Relaxed structures: Al4Hf2C5

In Al4Hf2C5, one C atom in 15 (next to 5 Al) was replaced by B or N. All runs used one cell of 33 atoms, in which the atoms and the lattice relaxed.

Al4Hf2C5 (C2/m), relaxed in PBEsol (Quantum ESPRESSO):
{"group": "C2/m", "cell": {"a": 5.735, "b": 3.311, "c": 13.693, "beta": 98.02}, "sites": [["Al", "4i", 0.0881, 0, 0.2644], ["Al", "4i", 0.1894, 0, 0.5682], ["C", "2a", 0, 0, 0], ["C", "4i", 0.1359, 0, 0.4077], ["C", "4i", 0.2326, 0.5, 0.1978], ["Hf", "4i", 0.1343, 0.5, 0.9027]]}

Al4Hf2C5 (C2/m), relaxed in r2SCAN (VASP):
{"group": "C2/m", "cell": {"a": 5.743, "b": 3.316, "c": 13.721, "beta": 98.01}, "sites": [["Al", "4i", 0.0887, 0, 0.2661], ["Al", "4i", 0.1892, 0, 0.5675], ["C", "2a", 0, 0, 0], ["C", "4i", 0.136, 0, 0.4081], ["C", "4i", 0.2328, 0.5, 0.1984], ["Hf", "4i", 0.134, 0.5, 0.9019]]}

B substituting for C (next to 5 Al) in Al4Hf2C5 (C2/m), 1 in 15, relaxed in PBEsol (Quantum ESPRESSO):
33
Lattice="-4.978 -2.8741 0.0003 4.9776 -2.8732 -0.0002 1.6587 0.9577 13.682" pbc="T T T"
Hf 0 -3.829 1.294
Hf -1.661 -0.959 1.295
Hf 1.662 -0.959 1.294
C -3.311 -1.912 2.654
C 0 -1.924 2.654
C 3.311 -1.911 2.654
Al 0 0 3.52
Al -1.659 -2.874 3.577
Al 1.659 -2.874 3.577
C -1.66 -2.875 5.55
C 1.658 -2.873 5.55
B 0 0 5.553
Al -0.001 -1.991 5.989
Al -3.254 -1.879 5.989
Al 3.252 -1.879 5.989
Al 0 0 7.781
Al -1.66 -2.874 7.89
Al 1.659 -2.874 7.889
C -3.313 -1.913 8.133
C -0.001 -1.923 8.133
C 3.312 -1.913 8.133
Al -3.328 -1.921 10.095
Al -0.001 -1.906 10.094
Al 3.327 -1.921 10.094
C -1.66 -2.874 10.96
C 1.659 -2.874 10.96
C 0 0 10.966
Hf -0.003 -3.83 12.351
Hf -1.659 -0.958 12.351
Hf 1.659 -0.96 12.351
C -3.319 -1.916 13.654
C -0.001 -1.916 13.653
C 3.318 -1.916 13.653

N substituting for C (next to 5 Al) in Al4Hf2C5 (C2/m), 1 in 15, relaxed in PBEsol (Quantum ESPRESSO):
33
Lattice="-4.948 -2.8567 0.0001 4.948 -2.8567 -0.0001 1.649 0.9521 13.5444" pbc="T T T"
Hf 0 -3.804 1.303
Hf -1.654 -0.955 1.3
Hf 1.654 -0.955 1.303
C -3.301 -1.906 2.697
C 0 -1.902 2.696
C 3.301 -1.906 2.696
Al 0 0 3.521
Al -1.649 -2.856 3.582
Al 1.65 -2.857 3.582
N 0 0 5.406
C -1.649 -2.857 5.531
C 1.649 -2.857 5.531
Al -3.347 -1.932 5.872
Al 3.347 -1.932 5.872
Al 0 -1.849 5.872
Al -1.65 -2.857 7.681
Al 1.649 -2.857 7.68
C -3.302 -1.906 8.004
C 0 -1.901 8.003
C 3.301 -1.906 8.003
Al 0 0 8.039
Al 0 -1.951 9.965
Al -3.259 -1.882 9.964
Al 3.259 -1.882 9.965
C -1.649 -2.857 10.842
C 1.649 -2.856 10.842
C -0.001 0 10.777
Hf 0.002 -3.813 12.225
Hf -1.649 -0.952 12.225
Hf 1.647 -0.949 12.225
C -3.298 -1.904 13.531
C 0 -1.905 13.533
C 3.298 -1.904 13.533

N substituting for C (next to 5 Al) in Al4Hf2C5 (C2/m), 1 in 15, relaxed in r2SCAN (VASP):
33
Lattice="-4.9522 -2.8592 0 4.9522 -2.8591 0 1.6508 0.9531 13.5739" pbc="T T T"
Hf 0 -3.807 1.314
Hf -1.655 -0.956 1.309
Hf 1.655 -0.956 1.314
C -3.305 -1.908 2.716
C 0 -1.903 2.716
C 3.304 -1.908 2.716
Al 0 0 3.542
Al -1.651 -2.859 3.605
Al 1.651 -2.859 3.605
N 0 0 5.421
C -1.651 -2.859 5.548
C 1.651 -2.859 5.548
Al -3.348 -1.933 5.893
Al 0 -1.852 5.893
Al 3.349 -1.933 5.893
Al -1.65 -2.859 7.688
Al 1.651 -2.859 7.688
C -3.306 -1.909 8.016
C 0 -1.901 8.016
C 3.306 -1.908 8.016
Al 0 0 8.057
Al 0 -1.952 9.971
Al -3.261 -1.883 9.971
Al 3.262 -1.883 9.971
C 0 0 10.785
C -1.65 -2.859 10.85
C 1.651 -2.859 10.85
Hf 0.002 -3.815 12.245
Hf -1.651 -0.953 12.245
Hf 1.649 -0.95 12.245
C -3.301 -1.906 13.559
C 0 -1.907 13.562
C 3.301 -1.906 13.562
